Relaxed structures: Er2O2S

In Er2O2S, every Er atom was replaced by Gd or Tb. Each began in the structure of Er2O2S, and the atoms and the lattice relaxed within its symmetry.

Er2O2S (P-3m1), spin-polarized, relaxed in PBEsol:
{"group": "P-3m1", "cell": {"a": 3.733, "c": 6.487}, "sites": [["Er", "2d", "1/3", "2/3", 0.2818], ["O", "2d", "1/3", "2/3", 0.6326], ["S", "1a", 0, 0, 0]]}

Er2O2S (P-3m1), spin-polarized, relaxed in r2SCAN:
{"group": "P-3m1", "cell": {"a": 3.759, "c": 6.547}, "sites": [["Er", "2d", "1/3", "2/3", 0.282], ["O", "2d", "1/3", "2/3", 0.6304], ["S", "1a", 0, 0, 0]]}

Er2O2S (P-3m1), spin-polarized, relaxed in HSE06:
{"group": "P-3m1", "cell": {"a": 3.768, "c": 6.547}, "sites": [["Er", "2d", "1/3", "2/3", 0.2829], ["O", "2d", "1/3", "2/3", 0.6296], ["S", "1a", 0, 0, 0]]}

Er2O2S (P-3m1), spin-polarized, relaxed in HISS:
{"group": "P-3m1", "cell": {"a": 3.759, "c": 6.546}, "sites": [["Er", "2d", "1/3", "2/3", 0.2823], ["O", "2d", "1/3", "2/3", 0.6301], ["S", "1a", 0, 0, 0]]}

Gd2O2S (P-3m1), spin-polarized, relaxed in HSE06:
{"group": "P-3m1", "cell": {"a": 3.853, "c": 6.673}, "sites": [["Gd", "2d", "1/3", "2/3", 0.2821], ["O", "2d", "1/3", "2/3", 0.6288], ["S", "1a", 0, 0, 0]]}

Gd2O2S (P-3m1), spin-polarized, relaxed in HISS:
{"group": "P-3m1", "cell": {"a": 3.847, "c": 6.664}, "sites": [["Gd", "2d", "1/3", "2/3", 0.2819], ["O", "2d", "1/3", "2/3", 0.6288], ["S", "1a", 0, 0, 0]]}

Tb2O2S (P-3m1), spin-polarized, relaxed in PBEsol:
{"group": "P-3m1", "cell": {"a": 3.769, "c": 6.532}, "sites": [["O", "2d", "1/3", "2/3", 0.6302], ["S", "1a", 0, 0, 0], ["Tb", "2d", "1/3", "2/3", 0.2805]]}

Tb2O2S (P-3m1), spin-polarized, relaxed in r2SCAN:
{"group": "P-3m1", "cell": {"a": 3.804, "c": 6.605}, "sites": [["O", "2d", "1/3", "2/3", 0.6294], ["S", "1a", 0, 0, 0], ["Tb", "2d", "1/3", "2/3", 0.2813]]}

Tb2O2S (P-3m1), spin-polarized, relaxed in HSE06:
{"group": "P-3m1", "cell": {"a": 3.816, "c": 6.597}, "sites": [["O", "2d", "1/3", "2/3", 0.6298], ["S", "1a", 0, 0, 0], ["Tb", "2d", "1/3", "2/3", 0.2822]]}

Tb2O2S (P-3m1), spin-polarized, relaxed in HISS:
{"group": "P-3m1", "cell": {"a": 3.812, "c": 6.59}, "sites": [["O", "2d", "1/3", "2/3", 0.6295], ["S", "1a", 0, 0, 0], ["Tb", "2d", "1/3", "2/3", 0.282]]}

Gd2O2S (P-3m1), held on the lattice of Er2O2S, spin-polarized, relaxed in PBEsol:
{"group": "P-3m1", "cell": {"a": 3.733, "c": 6.487}, "sites": [["Gd", "2d", "1/3", "2/3", 0.278], ["O", "2d", "1/3", "2/3", 0.6301], ["S", "1a", 0, 0, 0]]}

Gd2O2S (P-3m1), held on the lattice of Er2O2S, spin-polarized, relaxed in r2SCAN:
{"group": "P-3m1", "cell": {"a": 3.759, "c": 6.547}, "sites": [["Gd", "2d", "1/3", "2/3", 0.2787], ["O", "2d", "1/3", "2/3", 0.6297], ["S", "1a", 0, 0, 0]]}

Gd2O2S (P-3m1), held on the lattice of Er2O2S, spin-polarized, relaxed in HSE06:
{"group": "P-3m1", "cell": {"a": 3.768, "c": 6.547}, "sites": [["Gd", "2d", "1/3", "2/3", 0.2793], ["O", "2d", "1/3", "2/3", 0.6299], ["S", "1a", 0, 0, 0]]}

Gd2O2S (P-3m1), held on the lattice of Er2O2S, spin-polarized, relaxed in HISS:
{"group": "P-3m1", "cell": {"a": 3.759, "c": 6.546}, "sites": [["Gd", "2d", "1/3", "2/3", 0.2792], ["O", "2d", "1/3", "2/3", 0.6298], ["S", "1a", 0, 0, 0]]}
